Relaxed structures: YRhTe

Biaxial strain was applied to YRhTe in the (111) plane. Positive strain is tensile. Indices refer to the conventional cell of the ordered crystal (F-43m). The atoms and the rest of the lattice relaxed, so that the only stress is the imposed one.

YRhTe (F-43m), relaxed in TM (VASP):
{"group": "F-43m", "cell": {"a": 6.458}, "sites": [["Rh", "4c", 0.25, 0.25, 0.25], ["Te", "4b", 0, 0, 0.5], ["Y", "4a", 0, 0, 0]]}

YRhTe (F-43m), -0.8% biaxial strain in the (111) plane, relaxed in r2SCAN (VASP):
{"group": "R3m", "cell": {"a": 4.562, "c": 11.348}, "sites": [["Rh", "3a", 0, 0, 0.2499], ["Te", "3a", 0, 0, 0.4995], ["Y", "3a", 0, 0, 0.0006]]}

YRhTe (F-43m), -0.8% biaxial strain in the (111) plane, relaxed in PBEsol (Quantum ESPRESSO):
{"group": "R3m", "cell": {"a": 4.524, "c": 11.252}, "sites": [["Rh", "3a", 0, 0, 0.75], ["Te", "3a", 0, 0, 0.5006], ["Y", "3a", 0, 0, 0.9993]]}

YRhTe (F-43m), -0.8% biaxial strain in the (111) plane, relaxed in LDA (GPAW):
{"group": "R3m", "cell": {"a": 4.48, "c": 11.144}, "sites": [["Rh", "3a", 0, 0, 0.2499], ["Te", "3a", 0, 0, 0.4994], ["Y", "3a", 0, 0, 0.0007]]}

YRhTe (F-43m), -0.8% biaxial strain in the (111) plane, relaxed in TM (VASP):
{"group": "R3m", "cell": {"a": 4.53, "c": 11.27}, "sites": [["Rh", "3a", 0, 0, 0.2498], ["Te", "3a", 0, 0, 0.4994], ["Y", "3a", 0, 0, 0.0007]]}

YRhTe (F-43m), -1.6% biaxial strain in the (111) plane, relaxed in r2SCAN (VASP):
{"group": "R3m", "cell": {"a": 4.525, "c": 11.434}, "sites": [["Rh", "3a", 0, 0, 0.2497], ["Te", "3a", 0, 0, 0.499], ["Y", "3a", 0, 0, 0.0013]]}

YRhTe (F-43m), -1.6% biaxial strain in the (111) plane, relaxed in PBEsol (Quantum ESPRESSO):
{"group": "R3m", "cell": {"a": 4.487, "c": 11.338}, "sites": [["Rh", "3a", 0, 0, 0.7501], ["Te", "3a", 0, 0, 0.5012], ["Y", "3a", 0, 0, 0.9987]]}

YRhTe (F-43m), -1.6% biaxial strain in the (111) plane, relaxed in LDA (GPAW):
{"group": "R3m", "cell": {"a": 4.443, "c": 11.231}, "sites": [["Rh", "3a", 0, 0, 0.7503], ["Te", "3a", 0, 0, 0.5011], ["Y", "3a", 0, 0, 0.9986]]}

YRhTe (F-43m), -1.6% biaxial strain in the (111) plane, relaxed in TM (VASP):
{"group": "R3m", "cell": {"a": 4.494, "c": 11.357}, "sites": [["Rh", "3a", 0, 0, 0.2496], ["Te", "3a", 0, 0, 0.4989], ["Y", "3a", 0, 0, 0.0015]]}

YRhTe (F-43m), -2.4% biaxial strain in the (111) plane, relaxed in r2SCAN (VASP) (doubtful: two programs disagree under PBEsol):
{"group": "R3m", "cell": {"a": 4.488, "c": 11.527}, "sites": [["Rh", "3a", 0, 0, 0.2495], ["Te", "3a", 0, 0, 0.4986], ["Y", "3a", 0, 0, 0.0019]]}

YRhTe (F-43m), -2.4% biaxial strain in the (111) plane, relaxed in PBEsol (Quantum ESPRESSO) (doubtful: two programs disagree under PBEsol):
{"group": "R3m", "cell": {"a": 4.451, "c": 11.429}, "sites": [["Rh", "3a", 0, 0, 0.7502], ["Te", "3a", 0, 0, 0.5017], ["Y", "3a", 0, 0, 0.998]]}

YRhTe (F-43m), -2.4% biaxial strain in the (111) plane, relaxed in LDA (GPAW):
{"group": "R3m", "cell": {"a": 4.407, "c": 11.324}, "sites": [["Rh", "3a", 0, 0, 0.7505], ["Te", "3a", 0, 0, 0.5016], ["Y", "3a", 0, 0, 0.9979]]}

YRhTe (F-43m), -2.4% biaxial strain in the (111) plane, relaxed in TM (VASP):
{"group": "R3m", "cell": {"a": 4.457, "c": 11.45}, "sites": [["Rh", "3a", 0, 0, 0.2494], ["Te", "3a", 0, 0, 0.4984], ["Y", "3a", 0, 0, 0.0022]]}

YRhTe (F-43m), -2.4% biaxial strain in the (111) plane, other dimensions held, relaxed in r2SCAN (VASP):
{"group": "R3m", "cell": {"a": 4.488, "c": 11.265}, "sites": [["Rh", "3a", 0, 0, 0.2498], ["Te", "3a", 0, 0, 0.4991], ["Y", "3a", 0, 0, 0.0011]]}

YRhTe (F-43m), -2.4% biaxial strain in the (111) plane, other dimensions held, relaxed in PBEsol (Quantum ESPRESSO):
{"group": "R3m", "cell": {"a": 4.451, "c": 11.17}, "sites": [["Rh", "3a", 0, 0, 0.75], ["Te", "3a", 0, 0, 0.5011], ["Y", "3a", 0, 0, 0.9989]]}

YRhTe (F-43m), -2.4% biaxial strain in the (111) plane, other dimensions held, relaxed in LDA (GPAW):
{"group": "R3m", "cell": {"a": 4.407, "c": 11.061}, "sites": [["Rh", "3a", 0, 0, 0.7502], ["Te", "3a", 0, 0, 0.501], ["Y", "3a", 0, 0, 0.9988]]}

YRhTe (F-43m), -2.4% biaxial strain in the (111) plane, other dimensions held, relaxed in TM (VASP):
{"group": "R3m", "cell": {"a": 4.457, "c": 11.186}, "sites": [["Rh", "3a", 0, 0, 0.2498], ["Te", "3a", 0, 0, 0.499], ["Y", "3a", 0, 0, 0.0012]]}
